Relaxed structures: NiPdSn8

In NiPdSn8, every Pd atom was replaced by Ir or Pt. Each began in the structure of NiPdSn8, and the atoms and the lattice relaxed within its symmetry.

NiIrSn8 (C222), relaxed in PBEsol (VASP):
{"group": "C222", "cell": {"a": 6.315, "b": 11.313, "c": 6.275}, "sites": [["Ir", "2b", 0, 0.5, 0], ["Ni", "2d", 0, 0, 0.5], ["Sn", "8l", 0.1691, 0.1248, 0.1761], ["Sn", "8l", 0.1749, 0.3751, 0.6692]]}

NiPtSn8 (C222), relaxed in PBEsol (VASP):
{"group": "C222", "cell": {"a": 6.335, "b": 11.4, "c": 6.326}, "sites": [["Ni", "2d", 0, 0, 0.5], ["Pt", "2b", 0, 0.5, 0], ["Sn", "8l", 0.1639, 0.1258, 0.1775], ["Sn", "8l", 0.1769, 0.3759, 0.6652]]}
